Relaxed structures from a DFT study of interstitial Mo in GeO2 (P3121)

They can include metastable forms and reference structures, such as a clean host or a free molecule. Learned potentials proposed many of the starting structures, and made any amorphous part.

A periodic cell (Ge54MoO108, charge -1, atomic moments summing to 0.9 μB), relaxed in r2SCAN:
163
Lattice="7.4813 -4.3193 -11.3487 0 8.6387 -11.3487 7.4813 4.3193 11.3487" pbc="T T T"
O 8.085 2.526 -17.393
Ge 6.391 2.298 -16.988
O 5.796 3.873 -16.504
O 3.737 5.604 -15.748
O 8.631 5.579 -15.676
Ge 4.731 4.282 -15.166
Ge 7.211 -0.075 -15.082
Ge 9.684 4.276 -15.111
O 6.167 7.226 -14.696
O 8.619 2.975 -14.611
O 11.157 7.302 -14.641
O 8.182 0.363 -13.678
O 5.688 4.656 -13.723
O 10.657 4.699 -13.704
Ge 6.341 6.222 -13.257
Ge 8.802 1.931 -13.195
Ge 11.3 6.265 -13.22
O 8.014 6.005 -12.754
O 5.492 1.73 -12.745
O 3.045 6.033 -12.718
O 5.558 6.953 -11.854
O 7.971 2.688 -11.833
O 10.464 6.988 -11.841
Ge 6.283 2.511 -11.373
Ge 13.812 6.72 -11.376
Ge 3.88 6.76 -11.351
Ge 11.324 2.456 -11.323
Ge 8.789 6.752 -11.349
Ge 8.649 -2.026 -11.01
O 8.011 -0.347 -10.852
O 10.66 4.02 -10.855
O 5.653 4.086 -10.902
O 3.302 8.336 -10.856
O 8.129 8.324 -10.913
O 13.104 8.268 -10.94
O 11.276 1.418 -9.909
O 6.091 1.545 -9.911
O 8.615 5.712 -9.932
O 13.657 5.718 -9.929
O 3.646 5.756 -9.922
O 7.645 -2.842 -9.576
Ge 7.092 8.803 -9.562
Ge 12.117 8.633 -9.523
Ge 7.073 0.164 -9.449
Ge 4.701 4.43 -9.445
Ge 9.672 4.389 -9.439
O 11.119 7.288 -8.98
O 6.095 7.472 -8.955
O 3.656 3.115 -8.939
O 8.634 3.062 -8.941
Ge 1.67 9.295 -8.851
O 5.912 -0.991 -8.803
O 1.118 7.612 -8.731
O 8.123 9.161 -8.166
O 8.203 0.442 -8.106
O 0.832 4.814 -8.118
O 5.764 4.804 -8.088
O 13.117 9.013 -8.125
O 10.703 4.708 -8.04
Ge 6.471 -2.404 -7.891
O 3.263 9.147 -7.883
Ge 3.866 2.003 -7.583
Ge 11.377 6.263 -7.565
Ge 6.369 6.382 -7.59
Ge 8.818 1.992 -7.546
Ge 1.43 6.357 -7.532
O 8.196 -2.688 -7.209
O 5.549 1.812 -7.111
O 13.053 6.011 -7.088
O 8.05 6.127 -7.126
O 10.477 1.725 -7.046
O 3.095 6.046 -7.043
O 5.747 -1.94 -6.28
O 13.012 2.669 -6.163
O 10.562 6.951 -6.154
O 3.05 2.627 -6.146
O 7.993 2.68 -6.136
O 5.572 6.954 -6.118
O 10.556 -1.587 -6.023
Ge 4.05 -2.026 -5.831
Ge 8.866 -1.965 -5.678
Ge 1.386 2.32 -5.654
Ge 11.349 2.395 -5.67
Ge 8.88 6.724 -5.685
Ge 6.322 2.41 -5.641
Ge 3.915 6.652 -5.597
O 3.383 -0.466 -5.334
O 8.139 -0.432 -5.271
O 10.708 3.953 -5.154
O 8.256 8.292 -5.182
O 0.751 3.871 -5.119
O 3.262 8.225 -5.122
O 5.635 3.899 -5.016
O 1.303 1.194 -4.306
O 6.105 1.235 -4.35
O 11.168 1.316 -4.282
O 13.617 5.535 -4.27
O 8.646 5.648 -4.305
O 3.678 5.614 -4.19
O 6.268 10.013 -4.203
Ge 2.418 -0.114 -3.89
Ge 7.168 -0.053 -3.834
Ge 12.208 0.003 -3.751
Ge 9.66 4.304 -3.779
Ge 7.262 8.629 -3.76
Ge 4.62 4.231 -3.594
O 8.591 2.99 -3.311
O 6.185 7.316 -3.309
O 11.138 7.292 -3.335
O 8.768 11.588 -3.344
O 13.679 2.9 -3.234
O 3.51 3.013 -2.991
O 3.509 0.225 -2.566
O 8.238 0.316 -2.485
O 10.655 4.694 -2.369
O 8.267 8.992 -2.356
O 13.173 0.335 -2.315
O 5.694 4.715 -2.259
Ge 8.76 1.903 -1.915
Ge 6.332 6.304 -1.867
Ge 11.302 6.264 -1.909
Ge 8.867 10.588 -1.897
Ge 13.811 1.893 -1.782
Ge 3.852 1.769 -1.7
O 5.674 1.88 -1.613
O 10.458 1.707 -1.463
O 8.011 6.073 -1.388
O 5.484 10.294 -1.384
O 2.99 6.041 -1.341
O 0.479 1.659 -1.193
O 8.016 2.565 -0.479
O 12.911 2.63 -0.454
O 10.506 7.018 -0.528
O 5.49 7.075 -0.525
O 7.998 11.294 -0.531
Ge 6.256 2.717 -0.132
Ge 11.221 2.398 -0.032
Ge 8.837 6.801 -0.009
O 4.338 3.273 0.215
O 10.634 3.984 0.46
O 8.191 8.368 0.459
O 6.445 4.244 0.811
Mo 3.515 1.548 0.863
O 5.934 1.378 1.17
O 11.038 1.301 1.344
O 8.747 5.84 1.46
Ge 4.876 4.346 1.718
Ge 9.68 4.416 1.88
Ge 7.232 8.713 1.905
O 8.642 3.109 2.414
O 6.219 7.373 2.41
O 3.825 2.964 2.502
O 5.578 4.742 3.346
O 10.731 4.762 3.255
Ge 8.907 1.995 3.747
Ge 6.335 6.257 3.781
Ge 4.001 2.021 4.012
O 10.585 1.652 4.154
O 8.011 6.009 4.284
O 5.679 1.754 4.386
O 8.181 2.654 5.228
Ge 6.53 2.455 5.779
O 5.809 3.99 6.236

A periodic cell (Ge54MoO108, charge +1, atomic moments summing to 0.9 μB), relaxed in r2SCAN:
163
Lattice="7.4813 -4.3193 -11.3487 0 8.6387 -11.3487 7.4813 4.3193 11.3487" pbc="T T T"
O 8.058 2.694 -17.483
Ge 6.384 2.417 -17.007
O 5.712 3.971 -16.534
O 6.237 1.406 -15.564
O 8.67 5.54 -15.646
O 3.64 5.634 -15.629
Ge 4.687 4.306 -15.138
Ge 9.776 4.274 -15.13
Ge 7.261 0.09 -15.009
O 6.141 7.229 -14.654
O 11.03 7.275 -14.682
O 8.892 2.833 -14.632
O 5.695 4.631 -13.721
O 10.718 4.68 -13.686
O 8.22 0.368 -13.532
Ge 6.341 6.191 -13.237
Ge 11.286 6.289 -13.231
Ge 9 1.909 -13.139
O 5.582 1.703 -12.814
O 2.981 5.983 -12.77
O 8.021 6.003 -12.753
O 8.086 2.769 -11.906
O 5.517 6.861 -11.831
O 10.466 7.003 -11.84
Ge 6.451 2.335 -11.405
Ge 3.835 6.641 -11.367
Ge 8.801 6.721 -11.34
Ge 13.804 6.744 -11.348
Ge 8.3 -2.04 -11.181
O 3.252 8.22 -10.856
O 8.127 8.29 -10.887
O 5.784 3.849 -10.814
O 10.734 4.116 -10.838
O 13.152 8.301 -10.849
O 9.193 0.427 -10.492
O 6.362 1.085 -10.181
O 8.384 -3.331 -9.966
O 3.687 5.563 -9.976
O 13.667 5.649 -9.962
O 8.624 5.677 -9.923
Ge 7.418 -0.236 -9.662
Ge 4.758 4.274 -9.453
Ge 2.175 8.534 -9.493
Ge 7.145 8.692 -9.479
Ge 9.676 4.356 -9.419
Ge 12.159 8.652 -9.43
O 6.14 -1.332 -8.976
O 8.681 2.966 -9.003
O 1.296 7.114 -8.96
O 11.148 7.291 -8.96
O 3.706 2.961 -8.905
O 6.126 7.372 -8.936
O 8.142 0.275 -8.082
O 5.762 4.697 -8.062
O 3.177 9.078 -8.143
O 8.196 9.117 -8.126
O 10.712 4.693 -8.031
O 13.128 9.018 -8.007
O 3.321 0.409 -7.918
Ge 6.319 -2.363 -7.57
Ge 8.809 1.84 -7.633
Ge 6.385 6.267 -7.576
Ge 1.431 6.217 -7.457
Ge 11.367 6.256 -7.543
Ge 3.934 2.003 -7.438
O 10.507 1.677 -7.163
O 7.987 -2.657 -7.079
O 5.619 1.761 -7.062
O 8.07 6.067 -7.102
O 3.09 5.932 -6.958
O 13.04 6.009 -7.045
O 5.512 -1.661 -6.153
O 10.486 -1.703 -6.205
O 8.087 2.569 -6.18
O 12.971 2.65 -6.182
O 5.594 6.91 -6.139
O 10.554 6.968 -6.148
O 3.153 2.666 -6
Ge 11.274 2.402 -5.755
Ge 8.828 -2 -5.678
Ge 8.874 6.745 -5.679
Ge 3.852 -1.905 -5.643
Ge 6.433 2.371 -5.621
Ge 1.447 2.518 -5.567
Ge 3.947 6.648 -5.586
O 8.222 -0.434 -5.156
O 10.697 3.981 -5.227
O 3.332 8.241 -5.162
O 8.273 8.346 -5.239
O 3.197 -0.354 -5.118
O 5.743 3.893 -5.067
O 0.886 4.083 -5.003
O 6.077 9.95 -4.398
O 6.168 1.286 -4.257
O 11.048 1.369 -4.33
O 8.676 5.695 -4.27
O 3.758 5.628 -4.155
Ge 12.026 -0.014 -3.867
Ge 7.201 8.699 -3.88
Ge 7.176 -0.075 -3.788
Ge 2.055 -0.037 -3.812
Ge 9.709 4.34 -3.81
Ge 4.75 4.262 -3.654
O 6.252 7.28 -3.443
O 8.545 11.536 -3.371
O 8.632 3.023 -3.345
O 13.644 3.069 -3.335
O 11.115 7.306 -3.283
O 3.598 3.062 -3.036
O 13.026 0.369 -2.466
O 8.158 0.355 -2.383
O 10.71 4.677 -2.389
O 8.11 9.013 -2.392
O 2.867 0.337 -2.298
O 5.832 4.735 -2.339
Ge 13.698 1.917 -2.006
Ge 6.452 6.339 -1.975
Ge 8.742 1.954 -1.949
Ge 11.378 6.235 -1.903
Ge 8.79 10.567 -1.905
Ge 3.554 1.843 -1.751
O 5.195 1.259 -1.398
O 0.358 1.607 -1.414
O 10.374 1.726 -1.352
O 5.488 10.412 -1.413
O 8.06 6.034 -1.316
O 3.151 5.893 -1.097
O 7.732 2.641 -0.661
O 5.652 7.26 -0.679
O 12.926 2.618 -0.574
O 7.994 11.289 -0.504
O 10.599 6.894 -0.446
O 2.626 2.48 -0.32
Ge 6.088 2.198 -0.222
Ge 11.293 2.37 0.001
O 4.999 3.593 -0.042
Ge 8.919 6.779 0.028
Ge 4.086 6.979 0.039
O 10.74 3.973 0.508
O 8.363 8.348 0.571
Mo 3.389 4.215 0.795
O 11.101 1.344 1.421
O 6.151 1.442 1.383
O 8.732 5.659 1.449
O 4.224 5.825 1.39
Ge 6.888 4.286 1.727
Ge 7.287 8.713 1.937
Ge 9.912 4.413 1.974
O 6.31 7.302 2.346
O 3.546 3.191 2.36
O 8.664 3.209 2.472
O 6.2 4.688 3.328
O 8.185 9.002 3.426
Ge 3.77 2.026 3.669
Ge 8.81 1.998 3.823
Ge 6.455 6.356 3.845
O 5.467 1.817 4.113
O 10.483 1.79 4.276
O 8.155 6.287 4.31
O 7.931 2.688 5.174
Ge 6.234 2.424 5.587
O 5.581 3.971 6.095
O 8.572 5.671 7.06

A periodic cell (Ge54MoO108, charge +3, atomic moments summing to 0.9 μB), relaxed in r2SCAN:
163
Lattice="7.4813 -4.3193 -11.3487 0 8.6387 -11.3487 7.4813 4.3193 11.3487" pbc="T T T"
O 8.033 2.637 -17.527
Ge 6.359 2.401 -17.027
O 5.76 3.988 -16.548
O 6.173 1.346 -15.621
O 3.688 5.683 -15.638
O 8.654 5.738 -15.595
Ge 4.743 4.355 -15.155
Ge 7.222 0.017 -15.148
Ge 9.672 4.376 -15.104
O 11.168 7.283 -14.66
O 8.634 3.035 -14.633
O 8.252 0.374 -13.758
O 5.722 4.745 -13.736
O 10.69 4.703 -13.701
Ge 8.858 1.947 -13.257
Ge 6.379 6.266 -13.178
Ge 11.36 6.261 -13.228
O 5.631 1.721 -12.754
O 8.059 6.016 -12.745
O 3.093 6.149 -12.736
O 8.098 2.596 -11.797
O 5.583 6.961 -11.759
O 10.536 6.992 -11.84
Ge 8.656 -2.102 -11.335
Ge 6.417 2.404 -11.325
Ge 11.275 2.444 -11.337
Ge 3.91 6.717 -11.289
Ge 8.876 6.712 -11.335
O 13.211 8.208 -10.879
O 8.147 8.259 -10.887
O 8.274 -0.469 -10.828
O 5.79 3.977 -10.832
O 10.648 4.001 -10.835
O 3.398 8.348 -10.71
O 8.476 -3.188 -9.954
O 13.682 5.577 -9.964
O 6.229 1.343 -9.92
O 10.98 1.422 -9.887
O 3.677 5.622 -9.933
O 8.646 5.696 -9.909
Ge 7.242 -0.017 -9.453
Ge 7.127 8.549 -9.495
Ge 12.213 8.578 -9.474
Ge 4.762 4.322 -9.442
Ge 9.66 4.348 -9.405
Ge 2.141 8.55 -9.415
O 6.173 -1.331 -8.98
O 3.766 2.941 -8.96
O 1.222 7.124 -9.019
O 11.144 7.28 -8.97
O 8.581 3.06 -8.86
O 6.093 7.26 -8.923
O 8.124 9.086 -8.156
O 8.273 0.356 -8.064
O 13.236 8.964 -8.084
O 3.525 0.362 -7.979
O 5.695 4.666 -7.979
O 10.709 4.671 -8.024
O 3.091 8.96 -7.983
Ge 6.357 -2.419 -7.598
Ge 11.349 6.242 -7.553
Ge 8.872 1.927 -7.541
Ge 3.975 1.995 -7.485
Ge 1.366 6.168 -7.527
Ge 6.33 6.239 -7.493
O 8.034 -2.605 -7.092
O 10.56 1.69 -7.103
O 13.026 6.015 -7.077
O 5.479 10.209 -7.06
O 10.529 10.224 -7.145
O 3.045 5.993 -7.031
O 8.015 6.031 -7.047
O 5.612 1.734 -6.887
O 5.536 -1.73 -6.191
O 10.467 -1.585 -6.219
O 13.047 2.563 -6.17
O 10.533 6.96 -6.161
O 3.052 2.647 -6.146
O 5.515 6.968 -6.108
O 8.142 2.509 -6.015
Ge 3.857 -1.991 -5.755
Ge 8.81 -1.895 -5.684
Ge 1.358 2.396 -5.716
Ge 11.364 2.377 -5.679
Ge 8.867 6.723 -5.66
Ge 3.826 6.769 -5.654
Ge 6.46 2.509 -5.576
O 3.107 -0.434 -5.412
O 8.164 -0.314 -5.187
O 0.738 3.958 -5.212
O 10.768 3.955 -5.185
O 3.193 8.34 -5.175
O 8.221 8.292 -5.186
O 5.921 4.091 -5.092
O 1.196 1.326 -4.316
O 11.153 1.287 -4.309
O 8.696 5.668 -4.252
O 6.25 10.027 -4.26
O 3.673 5.71 -4.236
O 6.186 1.373 -4.065
Ge 2.21 -0.056 -3.942
Ge 12.206 -0.053 -3.868
Ge 9.767 4.355 -3.787
Ge 4.805 4.474 -3.755
Ge 7.26 8.678 -3.756
Ge 7.397 -0.012 -3.65
O 3.915 2.981 -3.4
O 8.737 3.02 -3.255
O 13.662 2.993 -3.33
O 11.209 7.325 -3.321
O 8.673 11.638 -3.298
O 6.189 7.39 -3.205
O 6.199 -1.176 -3.139
Ge 4.702 1.515 -2.879
O 3.51 0.255 -2.763
O 13.335 0.268 -2.548
O 10.754 4.722 -2.368
O 8.3 9.011 -2.362
O 8.421 0.433 -2.317
O 5.766 4.766 -2.32
Ge 13.945 1.83 -2.041
Ge 9.131 1.996 -1.874
Ge 11.453 6.275 -1.928
Ge 8.892 10.599 -1.886
Ge 6.367 6.34 -1.806
O 0.668 1.615 -1.546
O 10.842 1.755 -1.539
O 3.056 6.032 -1.41
O 5.549 10.283 -1.404
O 5.491 1.533 -1.317
O 8.013 5.98 -1.27
O 13.308 2.415 -0.492
O 10.639 7.002 -0.528
O 8.057 11.265 -0.483
O 8.538 2.64 -0.359
O 5.512 6.902 -0.364
O 2.944 2.228 -0.295
Ge 11.613 2.311 -0.045
Ge 8.997 6.73 -0.01
Ge 6.384 10.971 -0.006
Mo 4.605 1.909 0.334
O 5.12 3.715 0.373
O 11.194 3.947 0.492
O 8.346 8.232 0.588
Ge 7.572 3.666 0.747
O 8.959 5.431 1.242
O 5.997 1.211 1.336
O 11.214 1.293 1.338
Ge 10.209 4.313 1.881
Ge 4.513 4.411 1.944
Ge 7.236 8.588 1.92
O 3.771 2.789 2.305
O 8.962 3.072 2.311
O 6.222 7.21 2.339
O 5.73 4.642 3.184
O 8.198 8.918 3.365
Ge 8.886 1.93 3.711
Ge 6.373 6.203 3.776
Ge 3.804 1.842 3.861
O 8.058 5.964 4.229
O 7.99 2.684 5.024
Ge 6.363 2.348 5.617
O 5.648 3.903 6.014

A periodic cell (Ge54MoO108, charge +5, atomic moments summing to 0.9 μB), relaxed in r2SCAN:
163
Lattice="7.4813 -4.3193 -11.3487 0 8.6387 -11.3487 7.4813 4.3193 11.3487" pbc="T T T"
O 8.078 2.692 -17.469
Ge 6.394 2.424 -17.009
O 5.736 3.967 -16.496
O 6.206 1.33 -15.623
O 3.684 5.652 -15.604
O 8.7 5.732 -15.524
Ge 7.19 -0.019 -15.114
Ge 4.683 4.285 -15.113
Ge 9.626 4.322 -15.091
O 11.125 7.303 -14.688
O 8.533 3.072 -14.568
O 6.154 7.29 -14.514
O 8.19 0.375 -13.692
O 5.69 4.611 -13.69
O 10.686 4.72 -13.574
Ge 8.563 1.995 -13.173
Ge 11.281 6.484 -13.16
Ge 6.28 6.16 -13.13
O 5.454 1.664 -12.686
O 10.325 1.979 -12.677
O 2.985 5.961 -12.723
O 7.976 5.988 -12.669
Ge 11.133 3.517 -12.199
O 7.84 2.702 -11.755
O 5.461 6.906 -11.769
O 10.375 7.164 -11.841
Ge 8.718 -1.745 -11.403
Ge 6.152 2.444 -11.269
Ge 3.762 6.737 -11.339
Ge 8.724 6.83 -11.304
Ge 13.814 6.797 -11.33
O 3.145 8.341 -10.955
O 8.006 -0.21 -10.927
O 10.523 4.405 -10.877
O 8.041 8.388 -10.885
O 13.159 8.367 -10.899
O 5.548 4.029 -10.828
O 11.139 1.232 -10.212
O 8.822 -2.727 -9.964
O 3.543 5.753 -9.881
O 13.645 5.758 -9.919
O 6.044 1.448 -9.798
O 8.536 5.876 -9.816
Ge 2.228 8.77 -9.515
Ge 7.089 0.071 -9.445
Ge 4.621 4.463 -9.39
Ge 9.609 4.564 -9.37
Ge 7.142 8.676 -9.385
Ge 12.193 8.705 -9.449
O 11.179 7.351 -8.963
O 1.099 7.528 -8.977
O 6.145 -1.295 -8.911
O 8.668 3.127 -8.949
O 6.099 7.354 -8.89
O 3.626 3.103 -8.823
O 8.276 0.414 -8.157
O 10.756 4.744 -8.062
O 0.783 4.832 -8.072
O 13.268 9.007 -8.077
O 3.278 9.081 -8.123
O 5.673 4.73 -7.996
O 8.231 9.005 -8.045
Ge 8.862 1.975 -7.658
Ge 3.975 1.934 -7.586
Ge 11.416 6.313 -7.556
Ge 1.354 6.434 -7.614
Ge 6.399 -2.397 -7.547
Ge 6.377 6.282 -7.523
O 10.671 1.653 -7.333
O 3.055 6.225 -7.186
O 8.093 -2.609 -7.077
O 8.044 5.975 -7.056
O 13.082 6.036 -7.069
O 5.577 1.524 -6.967
O 13.135 2.715 -6.178
O 5.605 -1.746 -6.113
O 8.17 2.44 -6.093
O 5.557 6.933 -6.09
O 10.572 6.937 -6.14
O 10.583 -1.761 -6.031
O 3.179 2.726 -6.013
Ge 3.913 -2.018 -5.715
Ge 8.88 -1.938 -5.661
Ge 11.48 2.384 -5.731
Ge 8.898 6.687 -5.675
Ge 3.858 6.758 -5.723
Ge 6.49 2.243 -5.649
Ge 1.389 2.347 -5.573
O 3.237 -0.43 -5.314
O 10.629 3.846 -5.323
O 8.177 -0.376 -5.175
O 5.789 3.791 -5.211
O 8.255 8.253 -5.197
O 0.87 3.931 -5.063
O 3.315 8.256 -4.977
Ge 4.091 3.831 -4.754
O 11.148 1.232 -4.459
O 3.532 5.449 -4.531
O 8.683 5.602 -4.293
O 6.173 9.952 -4.294
O 1.283 1.24 -4.239
O 6.14 1.203 -4.126
Ge 2.265 -0.187 -3.865
Ge 12.226 -0.038 -3.854
Ge 9.701 4.248 -3.848
Ge 7.202 8.604 -3.838
Ge 7.344 -0.179 -3.65
O 6.148 7.237 -3.396
O 3.857 2.873 -3.307
O 8.646 2.921 -3.334
O 13.656 2.934 -3.341
O 11.121 7.264 -3.315
O 8.65 11.55 -3.291
Ge 4.714 1.406 -2.829
O 3.51 0.169 -2.632
O 10.725 4.607 -2.457
O 13.139 0.358 -2.395
O 8.107 8.937 -2.352
O 8.338 0.334 -2.317
Ge 13.798 1.915 -1.895
Ge 8.887 1.96 -1.866
O 5.165 5.038 -1.87
Ge 11.28 6.195 -1.921
Ge 8.797 10.487 -1.875
Ge 6.257 6.47 -1.834
O 5.638 1.452 -1.383
O 0.539 1.738 -1.423
O 10.556 1.764 -1.387
O 5.406 10.36 -1.308
O 7.813 5.986 -1.234
O 5.341 7.466 -0.653
O 2.849 3.231 -0.627
O 8 2.7 -0.519
O 13.031 2.657 -0.494
Mo 4.04 4.566 -0.461
O 10.441 6.889 -0.532
O 7.981 11.297 -0.537
Ge 6.379 2.275 -0.001
Ge 11.36 2.451 0.034
Ge 8.797 6.737 0.044
O 5.434 3.732 0.428
O 10.737 4.027 0.524
O 8.221 8.345 0.467
O 11.152 1.405 1.436
O 6.107 1.38 1.471
O 8.655 5.708 1.473
Ge 9.703 4.364 1.917
Ge 7.255 8.783 1.879
O 8.689 3.02 2.408
O 6.246 7.42 2.37
O 3.525 3.233 2.663
Ge 4.127 4.86 2.714
O 5.76 4.876 3.318
O 10.689 4.756 3.356
Ge 8.916 1.917 3.771
Ge 3.893 1.954 3.847
Ge 6.537 6.405 3.758
O 10.594 1.623 4.22
O 5.583 1.728 4.245
O 8.199 6.106 4.261
O 8.113 2.601 5.197
Ge 6.437 2.361 5.658
O 5.791 3.937 6.131

A periodic cell (Ge24MoO48, charge +4, atomic moments summing to 1.9 μB), relaxed in r2SCAN:
73
Lattice="-4.9875 -8.6387 0 -9.9751 0 0 0 0 -11.3487" pbc="T T T"
O -4.102 -4.752 -10.881
O -9.072 -4.649 -10.912
O -1.612 -0.407 -10.758
Mo -7.978 -2.769 -10.579
O -6.727 -0.88 -10.616
Ge -5.149 -1.726 -10.466
O -8.812 -7.379 -10.102
O -13.636 -7.329 -10.095
O -11.45 -3.156 -10.105
O -6.023 -3.186 -9.862
Ge -10.347 -4.417 -9.607
Ge -7.7 -8.589 -9.47
Ge -12.636 -8.525 -9.369
Ge -5.078 -4.69 -9.433
O -3.945 -1.349 -9.096
O -6.248 -5.898 -8.995
O -11.233 -5.746 -8.971
O -8.626 -1.359 -9.042
O -8.958 -3.74 -8.645
O -4.133 -4.113 -8.064
O -6.868 -8.363 -7.953
O -11.59 -8.29 -8.009
Ge -6.114 -6.828 -7.466
Ge -11.02 -6.695 -7.47
Ge -3.703 -2.505 -7.547
Ge -8.645 -2.384 -7.499
O -1.992 -2.498 -7.223
O -4.405 -6.998 -7.087
O -9.325 -6.877 -7.109
O -6.992 -2.627 -7.018
O -9.561 -1.601 -6.264
O -11.924 -5.94 -6.18
O -6.875 -5.95 -6.153
O -4.516 -1.688 -6.245
Ge -8.555 -6.168 -5.675
Ge -3.621 -6.222 -5.681
Ge -1.27 -1.813 -5.745
Ge -6.162 -1.895 -5.619
O -9.301 -4.581 -5.412
O -4.262 -4.634 -5.239
O -6.778 -0.31 -5.201
O -1.828 -0.241 -5.22
O -11.404 -2.94 -4.4
O -13.794 -7.25 -4.264
O -8.806 -7.161 -4.246
O -6.316 -2.936 -4.203
Ge -10.33 -4.272 -3.993
Ge -12.704 -8.529 -3.757
Ge -7.773 -8.51 -3.768
Ge -5.258 -4.302 -3.817
O -11.304 -5.623 -3.423
O -6.283 -5.633 -3.311
O -8.764 -1.234 -3.252
O -3.869 -1.202 -3.333
O -9.27 -3.976 -2.595
O -11.659 -8.218 -2.374
O -6.722 -8.244 -2.371
O -4.303 -3.888 -2.376
Ge -10.959 -6.64 -2.029
Ge -8.627 -2.463 -2.046
Ge -3.586 -2.337 -2.032
Ge -5.992 -6.699 -1.943
O -1.879 -2.555 -1.608
O -4.3 -6.959 -1.512
O -9.282 -6.872 -1.543
O -7.228 -2.855 -0.95
O -11.71 -6.004 -0.533
O -6.768 -6.033 -0.47
O -4.111 -1.6 -0.466
O -9.467 -1.975 -0.442
Ge -13.406 -6.257 -0.162
Ge -8.461 -6.288 -0.122
Ge -1.26 -1.99 -0.078

A periodic cell (Ge54MoO108, charge +4, atomic moments summing to 1.9 μB), relaxed in r2SCAN:
163
Lattice="7.4813 -4.3193 -11.3487 0 8.6387 -11.3487 7.4813 4.3193 11.3487" pbc="T T T"
O 6.022 4.857 -19.931
O 8.027 2.595 -17.532
Ge 6.354 2.37 -17.037
O 5.686 3.967 -16.676
O 3.67 5.657 -15.662
O 6.165 1.356 -15.606
O 8.695 5.625 -15.65
Ge 4.732 4.324 -15.212
Ge 9.756 4.295 -15.169
Ge 7.225 0.038 -15.129
O 8.684 2.982 -14.69
O 11.118 7.25 -14.718
O 6.221 7.272 -14.732
O 5.812 4.643 -13.848
O 10.768 4.65 -13.761
O 8.229 0.347 -13.717
Ge 6.476 6.197 -13.354
Ge 8.9 1.924 -13.301
Ge 11.366 6.234 -13.288
O 5.554 1.693 -12.816
O 3.13 5.961 -12.842
O 8.148 5.977 -12.843
O 7.715 -2.84 -12.294
O 5.665 6.863 -11.927
O 10.6 6.939 -11.854
O 8.098 2.547 -11.847
Ge 6.392 2.411 -11.452
Ge 4.008 6.584 -11.448
Ge 8.901 6.682 -11.408
O 5.772 3.937 -10.874
O 10.768 3.902 -10.859
O 3.381 8.153 -10.887
O 8.254 8.242 -10.918
O 13.382 8.303 -10.871
Mo 7.006 -2.804 -10.572
O 8.262 -0.868 -10.582
O 6.201 1.243 -10.103
O 11.101 1.15 -10.11
O 3.731 5.607 -10.002
O 8.707 5.631 -10.001
O 13.674 5.646 -9.984
Ge 4.746 4.266 -9.465
Ge 9.711 4.285 -9.5
Ge 12.114 8.52 -9.548
Ge 7.222 8.559 -9.519
Ge 7.291 0.13 -9.388
Ge 2.45 8.267 -9.42
O 6.35 -1.39 -9.059
O 3.691 2.941 -8.994
O 8.664 2.949 -9.01
O 1.21 7.152 -8.959
O 6.184 7.23 -9.032
O 11.2 7.198 -8.963
O 5.75 4.627 -8.063
O 10.703 4.604 -8.067
O 3.4 8.86 -8.062
O 8.217 8.966 -8.114
O 8.319 0.398 -8.025
Ge 3.85 1.923 -7.558
Ge 6.378 6.205 -7.6
Ge 6.348 -2.389 -7.502
Ge 8.891 2.022 -7.526
Ge 1.351 6.096 -7.515
Ge 11.34 6.14 -7.522
O 8.023 -2.622 -7.088
O 5.545 1.685 -7.113
O 10.564 1.751 -7.095
O 3.049 5.957 -7.095
O 8.053 5.993 -7.107
O 13.035 5.984 -7.1
O 10.504 -1.681 -6.283
O 5.448 -1.644 -6.24
O 3.024 2.613 -6.159
O 8.021 2.666 -6.152
O 5.547 6.943 -6.226
O 10.524 6.939 -6.192
O 13.04 2.638 -6.127
Ge 3.765 -1.909 -5.7
Ge 8.861 -1.937 -5.67
Ge 1.354 2.377 -5.659
Ge 6.335 2.41 -5.7
Ge 11.354 2.43 -5.666
Ge 3.887 6.692 -5.712
Ge 8.84 6.721 -5.704
O 8.213 -0.364 -5.264
O 3.245 8.276 -5.259
O 3.217 -0.325 -5.18
O 0.708 3.952 -5.197
O 5.689 3.968 -5.224
O 10.729 3.998 -5.188
O 8.219 8.297 -5.234
O 6.151 1.327 -4.314
O 11.131 1.322 -4.306
O 3.681 5.681 -4.281
O 8.655 5.696 -4.28
O 6.155 9.96 -4.345
O 1.171 1.381 -4.197
Ge 12.134 -0.058 -3.895
Ge 2.233 0.042 -3.757
Ge 7.213 0.008 -3.845
Ge 4.729 4.355 -3.793
Ge 9.698 4.371 -3.795
Ge 7.212 8.642 -3.823
O 8.646 3.027 -3.352
O 11.178 7.318 -3.356
O 3.68 3.027 -3.281
O 6.17 7.325 -3.3
O 8.686 11.653 -3.292
O 13.624 3.049 -3.236
O 8.267 0.35 -2.472
O 13.161 0.292 -2.482
O 5.76 4.683 -2.4
O 10.712 4.702 -2.386
O 8.217 9.015 -2.414
O 3.203 0.42 -2.322
Ge 13.763 1.845 -2.008
Ge 8.865 1.928 -2.005
Ge 3.979 1.944 -1.938
Ge 6.407 6.248 -1.921
Ge 11.354 6.28 -1.939
Ge 8.933 10.544 -1.944
O 5.654 1.694 -1.477
O 10.566 1.734 -1.524
O 3.092 6.001 -1.482
O 5.583 10.391 -1.476
O 8.08 6.014 -1.433
O 8.146 2.55 -0.51
O 3.28 2.748 -0.493
O 5.588 6.881 -0.476
O 10.563 6.97 -0.515
O 8.133 11.247 -0.508
O 12.96 2.334 -0.396
Ge 3.894 6.676 -0.071
Ge 6.469 10.936 -0.073
Ge 6.471 2.318 -0.035
Ge 11.175 2.334 -0.006
Ge 8.889 6.72 -0.032
O 5.885 3.897 0.509
O 8.21 8.27 0.471
O 10.773 3.927 0.551
Ge 2.37 2.63 0.939
O 6.161 1.244 1.326
O 11.042 1.172 1.322
O 8.683 5.67 1.381
O 1.499 1.139 1.482
Ge 4.85 4.368 1.822
Ge 9.689 4.338 1.909
Ge 7.183 8.574 1.869
O 3.622 2.945 2.265
O 8.655 2.974 2.321
O 6.135 7.239 2.362
O 5.644 4.677 3.334
O 10.706 4.664 3.312
O 8.154 8.884 3.318
Ge 8.841 1.896 3.711
Ge 3.894 1.809 3.809
Ge 6.349 6.249 3.817
O 10.53 1.694 4.202
O 5.589 1.785 4.154
O 8.008 5.952 4.311
O 8.068 2.61 5.134
Ge 6.401 2.392 5.63
O 5.706 3.944 6.08
